Computed properties of TaMoO4 (Cmmm)

This crystal was modelled from TaNbO4 (Cmmm; itself made from NbO2 by substitution) by replacing Nb by Mo.

Method
Structure relaxed by PBEsol in the program VASP.

Computing times, on virtual CPUs of a shared server
Method | k-points | One run
PBEsol (VASP) | 8×8×14 | 2.3 min on 1 CPU
revTPSS (VASP) | 8×8×14 | 5.5 min on 2 CPUs
One run is the wall time to compute the 6-atom cell from scratch, at fixed geometry with those k-points, plus any analysis of its bands, orbitals and charges, which differs between methods.

The density of states is a broadened average over interpolated bands, and can be 20% or more from the value at the Fermi level itself.

Structure
{"space_group": "Cmmm (No. 65)", "abc_angstrom": [6.946, 6.976, 2.801], "angles": [90, 90, 90], "sites": [["O", "4i", 0, 0.2869, 0], ["O", "4h", 0.213, 0, 0.5], ["Mo", "2c", 0, 0.5, 0.5], ["Ta", "2a", 0, 0, 0]]}

Properties
Method | Formation energy (eV/atom) | Volume per atom (Å³) | Density of states at E_F (states/eV per atom)
PBEsol | −2.321 | 11.31 | 0.53

It has no band gap in PBEsol, and the states at the Fermi level are mainly Mo d and Ta d. The machine-learned potential CHGNet 0.3.0 has no result, as it relaxes the crystal to another structure.